Relaxed structures: NbMnFe

A uniaxial stress strained NbMnFe along [100]. Positive strain is tensile. Indices refer to the conventional cell of the ordered crystal (Imma). On the cubic axes of the simpler crystal in which Mn and Fe aren't told apart, [100] is of the type <110>. The atoms and the rest of the lattice relaxed, so that the only stress is the imposed one.

NbMnFe (Imma), relaxed in PBEsol (VASP):
{"group": "Imma", "cell": {"a": 4.654, "b": 4.807, "c": 6.69}, "sites": [["Fe", "4a", 0, 0, 0], ["Mn", "4d", 0.25, 0.25, 0.75], ["Nb", "4e", 0, 0.25, 0.3766]]}

NbMnFe (Imma), -1% uniaxial strain along [100], relaxed in r2SCAN (VASP):
{"group": "Imma", "cell": {"a": 4.625, "b": 4.858, "c": 6.748}, "sites": [["Fe", "4a", 0, 0, 0], ["Mn", "4c", 0.25, 0.25, 0.25], ["Nb", "4e", 0, 0.25, 0.6221]]}

NbMnFe (Imma), -1% uniaxial strain along [100], relaxed in PBEsol (VASP):
{"group": "Imma", "cell": {"a": 4.607, "b": 4.815, "c": 6.723}, "sites": [["Fe", "4a", 0, 0, 0], ["Mn", "4c", 0.25, 0.25, 0.25], ["Nb", "4e", 0, 0.25, 0.6235]]}

NbMnFe (Imma), +1% uniaxial strain along [100], relaxed in r2SCAN (VASP):
{"group": "Imma", "cell": {"a": 4.718, "b": 4.844, "c": 6.678}, "sites": [["Fe", "4a", 0, 0, 0], ["Mn", "4d", 0.25, 0.25, 0.75], ["Nb", "4e", 0, 0.25, 0.3779]]}

NbMnFe (Imma), +1% uniaxial strain along [100], relaxed in PBEsol (VASP):
{"group": "Imma", "cell": {"a": 4.701, "b": 4.799, "c": 6.659}, "sites": [["Fe", "4a", 0, 0, 0], ["Mn", "4d", 0.25, 0.25, 0.75], ["Nb", "4e", 0, 0.25, 0.3766]]}

NbMnFe (Imma), +2% uniaxial strain along [100], relaxed in r2SCAN (VASP):
{"group": "Imma", "cell": {"a": 4.765, "b": 4.838, "c": 6.646}, "sites": [["Fe", "4a", 0, 0, 0], ["Mn", "4d", 0.25, 0.25, 0.75], ["Nb", "4e", 0, 0.25, 0.3777]]}

NbMnFe (Imma), +2% uniaxial strain along [100], relaxed in PBEsol (VASP):
{"group": "Imma", "cell": {"a": 4.747, "b": 4.792, "c": 6.629}, "sites": [["Fe", "4a", 0, 0, 0], ["Mn", "4d", 0.25, 0.25, 0.75], ["Nb", "4e", 0, 0.25, 0.3765]]}

NbMnFe (Imma), +2% uniaxial strain along [100], other dimensions held, relaxed in r2SCAN (VASP):
{"group": "Imma", "cell": {"a": 4.765, "b": 4.851, "c": 6.712}, "sites": [["Fe", "4a", 0, 0, 0], ["Mn", "4d", 0.25, 0.25, 0.75], ["Nb", "4e", 0, 0.25, 0.3777]]}

NbMnFe (Imma), +2% uniaxial strain along [100], other dimensions held, relaxed in PBEsol (VASP):
{"group": "Imma", "cell": {"a": 4.747, "b": 4.807, "c": 6.69}, "sites": [["Fe", "4a", 0, 0, 0], ["Mn", "4d", 0.25, 0.25, 0.75], ["Nb", "4e", 0, 0.25, 0.3765]]}
